Computed properties of Ni3In2Sn (P6/mmm)

The starting structure is a calculated one, made by putting other elements into a structure from the Materials Project or the Crystallography Open Database and relaxing it with the learned potential PET-OMat.

We optimised the atoms and lattice with plane-wave r2SCAN, keeping the symmetry. For comparison we relaxed it with PBEsol.

Computing times, on virtual CPUs of a shared AMD EPYC server
Method | k-points | One run
r2SCAN | 9×9×9 | 40 s on 1 CPU
PBEsol | 9×9×9 | 24 s on 1 CPU
r2SCAN+SOC | 9×9×9 | 80 s on 4 CPUs
HSE06 | 7×7×7 | 54 s on 4 CPUs
HISS | 7×7×7 | 38 s on 4 CPUs
PBEsol+DMFT (w2dynamics) | 12×12×12 | not given
One run is the wall time to compute the 6-atom cell from scratch, at fixed geometry with those k-points, plus any analysis of its bands, orbitals and charges, which differs between methods. DMFT's k-points and times are for primitive cells, which can have fewer atoms, and one run covers its bands and all the iterations of its loop.

The properties listed below are for a state with no moment on Ni. The plasma energy is the unscreened one, from the bands' slopes on the Fermi surface, which was sampled on a fine grid of its own, and not on the k-mesh. It is not the plasmon's energy, which is shifted by transitions between bands. Among metals that have been measured, Drude fits to optical data mostly come within 10% of such values for simple and noble metals. They are up to about 40% lower for transition metals and their compounds, and lower still for strongly correlated ones. The mean over directions is a root mean square, and can be far from the value in any one direction: here the values in the basal plane and along c differ by a factor of up to 1.9. The resistivity is only the part that phonons cause in a perfect, ordered crystal, by the Boltzmann equation with harmonic phonons and no thermal expansion. In tests, half of 74 compounds measured 1.1 to 2 times r2SCAN's value, or 1.2 to 2.1 times PBEsol's, in part from their defects. A quarter measured more, carbides often several times as much, and a few about a third less than was computed. The mean over directions is the inverse of the mean conductivity, and is near a polycrystal's value.

The crystal is hexagonal (P6/mmm). Its primitive cell in extended XYZ format, in Å:
6
Lattice="5.1706 0 0 -2.5853 4.4779 0 0 0 4.3982" pbc="T T T"
Ni 2.585 0 0
Ni 1.293 2.239 0
Ni -1.293 2.239 0
In 0 2.985 2.199
In 2.585 1.493 2.199
Sn 0 0 0

At 0 K, r2SCAN finds no imaginary vibration in a supercell of 72 atoms.

Formation energy (eV/atom): r2SCAN gives −0.215, PBEsol gives −0.247
Volume per atom (Å³): r2SCAN gives 16.97, PBEsol gives 16.73
Resistivity from phonons at 300 K (mean over directions), in μΩ cm: r2SCAN gives 9.2, PBEsol gives 9.2
Drude plasma energy (mean over directions), in eV: r2SCAN gives 5.08, PBEsol gives 5.01

It has no band gap in r2SCAN, and the states at the Fermi level are mainly Ni d. It has none in HSE06 or HISS either. Dynamical mean-field theory (PBEsol+DMFT in w2dynamics; U = 8.5 eV and J = 0.93 eV on Ni d) describes the paramagnet at 600 K. Such results depend on U and J. The paramagnet is a Fermi liquid. It has a mass enhancement of 1.3 and no large unscreened d moment.